Relaxed structures: InBN2

In InBN2, every N atom was replaced by P, As or Sb. Each began in the structure of InBN2, and the atoms and the lattice relaxed within its symmetry.

InBAs2 (P3m1), relaxed in PBEsol:
{"group": "P3m1", "cell": {"a": 3.763, "c": 6.581}, "sites": [["As", "1a", 0, 0, 0.6818], ["As", "1c", "2/3", "1/3", 0.0886], ["B", "1a", 0, 0, 0.9944], ["In", "1c", "2/3", "1/3", 0.4852]]}
